Relaxed structures: TaW2

A uniaxial stress strained TaW2 along [010]. Positive strain is tensile. Indices refer to the conventional cell of the ordered crystal (Fmmm). On the cubic axes of the simpler crystal in which Ta and W aren't told apart, [010] is of the type <110>. The atoms and the rest of the lattice relaxed, so that the only stress is the imposed one.

TaW2 (Fmmm), -0.75% uniaxial strain along [010], relaxed in PBE (VASP):
{"group": "Fmmm", "cell": {"a": 3.221, "b": 4.547, "c": 13.671}, "sites": [["Ta", "4a", 0, 0, 0], ["W", "8i", 0, 0, 0.331]]}

TaW2 (Fmmm), +0.75% uniaxial strain along [010], relaxed in PBE (VASP):
{"group": "Fmmm", "cell": {"a": 3.208, "b": 4.616, "c": 13.593}, "sites": [["Ta", "4a", 0, 0, 0], ["W", "8i", 0, 0, 0.3309]]}

TaW2 (Fmmm), +1.5% uniaxial strain along [010], relaxed in PBE (VASP):
{"group": "Fmmm", "cell": {"a": 3.202, "b": 4.65, "c": 13.557}, "sites": [["Ta", "4a", 0, 0, 0], ["W", "8i", 0, 0, 0.3309]]}

TaW2 (Fmmm), +1.5% uniaxial strain along [010], other dimensions held, relaxed in PBE (VASP):
{"group": "Fmmm", "cell": {"a": 3.215, "b": 4.65, "c": 13.631}, "sites": [["Ta", "4a", 0, 0, 0], ["W", "8i", 0, 0, 0.3308]]}
